Orthorhombic Y6Ir3CoNi2Zn3 from first principles

Y6Ir3CoNi2Zn3 was modelled from Y2IrCoZn (Imm2) by replacing 66.7% of the Co by Ni in an ordered pattern.

We optimised the atoms and lattice with plane-wave r2SCAN in VASP, keeping the symmetry. We then ran SOGGA (VASP) on the result. For comparison we relaxed it with PBEsol (VASP) and the machine-learned potential PET-OMat-S.

Computing times, on virtual CPUs of a shared Intel Xeon server
Method | k-points | One run
r2SCAN (VASP) | 6×6×6 | not given
r2SCAN (GPAW) | 6×6×6 | 44 min on 8 CPUs
PBEsol (VASP) | 6×6×6 | not given
SOGGA (VASP) | 6×6×6 | not given
PET-OMat-S | n/a | under 1 s on 1 CPU
One run is the wall time to compute the 15-atom cell from scratch, at fixed geometry with those k-points, plus any analysis of its bands, orbitals and charges, which differs between methods.

The properties listed below are for a state with no moment on Co or Ni. SOGGA is a GGA for solids, which keeps the gradient expansion to second order. The density of states is a broadened average over interpolated bands, and can be 20% or more from the value at the Fermi level itself.

The crystal is orthorhombic (Imm2). Its primitive cell in POSCAR format:
Y6Ir3CoNi2Zn3
1.0
0 0 -5.5859
-6.233 4.1297 2.7929
6.233 4.1297 2.7929
Ni Co Zn Y Ir
2 1 3 6 3
Direct
0.2597 0.9994 0.0006
0.2597 0.3339 0.6661
0.2688 0.6667 0.3333
0.0094 0.5032 0.4968
0.0094 0.8302 0.1698
0.007 0.1667 0.8333
0.7065 0.7033 0.7045
0.7065 0.0378 0.3699
0.712 0.3725 0.0391
0.2988 0.2955 0.2967
0.2988 0.6301 0.9622
0.3004 0.9609 0.6275
0.7194 0.9984 0.0016
0.7194 0.335 0.665
0.7042 0.6667 0.3333

At 0 K, PET-OMat-S finds no imaginary vibration in a supercell of 30 atoms.

Formation energy (eV/atom): r2SCAN gives −0.633, PBEsol gives −0.595, PET-OMat-S gives −0.618
Volume per atom (Å³): r2SCAN gives 19.17, PBEsol gives 18.63, PET-OMat-S gives 19.45
Bulk modulus (GPa): PET-OMat-S gives 100
Density of states within 0.4 eV of E_F (states/eV per atom): r2SCAN gives 0.61, PBEsol gives 0.66, SOGGA gives 0.67

It has no band gap in r2SCAN.